Relaxed structures: Zr3Fe

Films of Zr3Fe with (100) faces were cut to different thicknesses. Each has the bulk's composition, and bare surfaces. The in-plane lattice was held at the bulk's, and all atoms relaxed.

The (100) surface of Zr3Fe (Cmcm), 4.9 Å film, spin-polarized, relaxed in r2SCAN:
24
Lattice="10.9358 0 0 0 8.9824 0 0 0 16.253" pbc="T T F"
Fe 2.875 2.246 6.422
Fe 8.06 6.737 6.422
Zr 9.371 0.486 6.596
Zr 9.371 4.005 6.596
Zr 1.565 4.977 6.596
Zr 1.565 8.496 6.596
Zr 6.351 2.246 6.667
Zr 4.585 6.737 6.667
Zr 3.971 0.584 8.127
Zr 0.839 2.246 8.127
Fe 8.51 2.246 8.127
Zr 3.971 3.908 8.127
Zr 6.964 5.075 8.127
Fe 2.425 6.737 8.127
Zr 10.097 6.737 8.127
Zr 6.964 8.399 8.127
Zr 6.351 2.246 9.586
Zr 4.585 6.737 9.586
Zr 9.371 0.486 9.657
Zr 9.371 4.005 9.657
Zr 1.565 4.977 9.657
Zr 1.565 8.496 9.657
Fe 2.875 2.246 9.831
Fe 8.06 6.737 9.831

The (100) surface of Zr3Fe (Cmcm), 4.9 Å film, spin-polarized, relaxed in PBEsol:
24
Lattice="10.707 0 0 0 8.8081 0 0 0 16.253" pbc="T T F"
Zr 9.154 0.459 6.596
Fe 2.826 2.202 6.572
Zr 9.154 3.945 6.596
Zr 1.553 4.863 6.596
Fe 7.881 6.606 6.572
Zr 1.553 8.349 6.596
Zr 6.167 2.202 6.674
Zr 4.54 6.606 6.674
Zr 3.891 0.574 8.127
Zr 0.813 2.202 8.127
Fe 8.346 2.202 8.127
Zr 3.891 3.83 8.127
Zr 6.816 4.978 8.127
Fe 2.361 6.606 8.127
Zr 9.894 6.606 8.127
Zr 6.816 8.234 8.127
Zr 6.167 2.202 9.579
Zr 4.54 6.606 9.579
Zr 9.154 0.459 9.657
Fe 2.826 2.202 9.681
Zr 9.154 3.945 9.657
Zr 1.553 4.863 9.657
Fe 7.881 6.606 9.681
Zr 1.553 8.349 9.657

The (100) surface of Zr3Fe (Cmcm), 6.5 Å film, relaxed in r2SCAN:
32
Lattice="10.9358 0 0 0 8.9824 0 0 0 17.8796" pbc="T T F"
Zr 9.261 0.475 6.498
Zr 9.261 4.016 6.498
Zr 1.674 4.966 6.498
Zr 1.674 8.507 6.498
Zr 6.169 2.246 6.687
Zr 4.767 6.737 6.687
Fe 2.884 2.246 6.829
Fe 8.052 6.737 6.829
Fe 8.406 2.246 7.928
Fe 2.53 6.737 7.928
Zr 3.978 0.54 8.233
Zr 0.788 2.246 8.163
Zr 3.978 3.952 8.233
Zr 6.958 5.031 8.233
Zr 10.148 6.737 8.163
Zr 6.958 8.443 8.233
Zr 9.446 0.54 9.647
Zr 9.446 3.952 9.647
Zr 1.49 5.031 9.647
Zr 1.49 8.443 9.647
Zr 6.256 2.246 9.716
Zr 4.68 6.737 9.716
Fe 2.938 2.246 9.952
Fe 7.997 6.737 9.952
Fe 8.352 2.246 11.051
Fe 2.584 6.737 11.051
Zr 0.701 2.246 11.193
Zr 10.235 6.737 11.193
Zr 3.793 0.475 11.381
Zr 3.793 4.016 11.381
Zr 7.142 4.966 11.381
Zr 7.142 8.507 11.381

The (100) surface of Zr3Fe (Cmcm), 6.5 Å film, relaxed in PBEsol:
32
Lattice="10.707 0 0 0 8.8081 0 0 0 17.8796" pbc="T T F"
Zr 9.083 0.455 6.492
Zr 9.083 3.949 6.492
Zr 1.624 4.859 6.492
Zr 1.624 8.353 6.492
Zr 6.02 2.202 6.7
Zr 4.687 6.606 6.7
Fe 2.863 2.202 6.778
Fe 7.844 6.606 6.778
Fe 8.259 2.202 7.926
Fe 2.448 6.606 7.926
Zr 0.782 2.202 8.128
Zr 9.925 6.606 8.128
Zr 3.885 0.523 8.242
Zr 3.885 3.881 8.242
Zr 6.822 4.927 8.242
Zr 6.822 8.285 8.242
Zr 9.238 0.523 9.638
Zr 9.238 3.881 9.638
Zr 1.469 4.927 9.638
Zr 1.469 8.285 9.638
Zr 6.135 2.202 9.751
Zr 4.572 6.606 9.751
Fe 2.906 2.202 9.954
Fe 7.801 6.606 9.954
Fe 8.217 2.202 11.101
Fe 2.49 6.606 11.101
Zr 0.666 2.202 11.179
Zr 10.041 6.606 11.179
Zr 3.729 0.455 11.388
Zr 3.729 3.949 11.388
Zr 6.978 4.859 11.388
Zr 6.978 8.353 11.388

The (100) surface of Zr3Fe (Cmcm), 8.1 Å film, spin-polarized, relaxed in r2SCAN:
40
Lattice="10.9358 0 0 0 8.9824 0 0 0 19.5061" pbc="T T F"
Zr 9.357 0.533 6.532
Fe 2.812 2.246 6.473
Zr 9.357 3.958 6.532
Zr 1.579 5.025 6.532
Fe 8.124 6.737 6.473
Zr 1.579 8.449 6.532
Zr 6.324 2.246 6.663
Zr 4.612 6.737 6.663
Fe 8.468 2.246 7.965
Fe 2.468 6.737 7.965
Zr 0.774 2.246 8.115
Zr 10.162 6.737 8.115
Zr 4 0.544 8.171
Zr 4 3.948 8.171
Zr 6.935 5.035 8.171
Zr 6.935 8.439 8.171
Zr 9.416 0.526 9.753
Fe 2.843 2.246 9.753
Zr 6.416 2.246 9.753
Zr 9.416 3.965 9.753
Zr 1.52 5.018 9.753
Zr 4.519 6.737 9.753
Fe 8.092 6.737 9.753
Zr 1.52 8.456 9.753
Zr 4 0.544 11.335
Zr 4 3.948 11.335
Zr 6.935 5.035 11.335
Zr 6.935 8.439 11.335
Zr 0.774 2.246 11.391
Zr 10.162 6.737 11.391
Fe 8.468 2.246 11.541
Fe 2.468 6.737 11.541
Zr 6.324 2.246 12.843
Zr 4.612 6.737 12.843
Zr 9.357 0.533 12.974
Fe 2.812 2.246 13.033
Zr 9.357 3.958 12.974
Zr 1.579 5.025 12.974
Fe 8.124 6.737 13.033
Zr 1.579 8.449 12.974

The (100) surface of Zr3Fe (Cmcm), 8.1 Å film, spin-polarized, relaxed in PBEsol:
40
Lattice="10.707 0 0 0 8.8081 0 0 0 19.5061" pbc="T T F"
Zr 9.129 0.456 6.535
Zr 9.129 3.948 6.535
Zr 1.578 4.86 6.535
Zr 1.578 8.352 6.535
Fe 2.768 2.202 6.718
Zr 6.139 2.202 6.681
Zr 4.567 6.606 6.681
Fe 7.939 6.606 6.718
Fe 8.303 2.202 7.957
Fe 2.404 6.606 7.957
Zr 3.906 0.53 8.189
Zr 0.75 2.202 8.151
Zr 3.906 3.874 8.189
Zr 6.801 4.934 8.189
Zr 9.957 6.606 8.151
Zr 6.801 8.278 8.189
Zr 9.217 0.534 9.753
Fe 2.827 2.202 9.753
Zr 6.242 2.202 9.753
Zr 9.217 3.87 9.753
Zr 1.49 4.938 9.753
Zr 4.465 6.606 9.753
Fe 7.879 6.606 9.753
Zr 1.49 8.274 9.753
Zr 3.906 0.53 11.317
Zr 3.906 3.874 11.317
Zr 6.801 4.934 11.317
Zr 6.801 8.278 11.317
Zr 0.75 2.202 11.355
Zr 9.957 6.606 11.355
Fe 8.303 2.202 11.549
Fe 2.404 6.606 11.549
Fe 2.768 2.202 12.788
Zr 6.139 2.202 12.825
Zr 4.567 6.606 12.825
Fe 7.939 6.606 12.788
Zr 9.129 0.456 12.971
Zr 9.129 3.948 12.971
Zr 1.578 4.86 12.971
Zr 1.578 8.352 12.971
